Relaxed structures: LiErO2

Films of LiErO2 with (001) faces were cut to different thicknesses. Each has the bulk's composition, and bare surfaces. The in-plane lattice was held at the bulk's, and all atoms relaxed.

LiErO2 (I41/amd), spin-polarized, relaxed in PBE (VASP):
{"group": "I4_1/amd", "origin": 2, "cell": {"a": 4.408, "c": 10.567}, "sites": [["Er", "4b", 0, 0.25, 0.375], ["Li", "4a", 0, 0.25, 0.875], ["O", "8e", 0, 0.25, 0.1539]]}

The (001) surface of LiErO2 (I41/amd), 5.2 Å film, spin-polarized, relaxed in PBE (VASP):
8
Lattice="4.4079 0 0 0 4.4079 0 0 0 16.1888" pbc="T T F"
Er 0 0 6.828
O 0 2.204 6.807
O 2.204 0 7.162
Li 2.204 2.204 7.246
Li 0 2.204 8.942
O 0 0 9.027
Er 2.204 0 9.361
O 2.204 2.204 9.381

The (001) surface of LiErO2 (I41/amd), 7.8 Å film, spin-polarized, relaxed in PBE (VASP):
12
Lattice="4.4079 0 0 0 4.4079 0 0 0 18.7876" pbc="T T F"
O 0 2.204 6.53
Li 2.204 2.204 6.738
Er 0 0 6.806
O 2.204 0 7.072
O 0 0 9.029
Er 2.204 0 9.394
Li 0 2.204 9.394
O 2.204 2.204 9.759
O 2.204 0 11.715
Li 0 0 12.049
Er 2.204 2.204 11.982
O 0 2.204 12.258
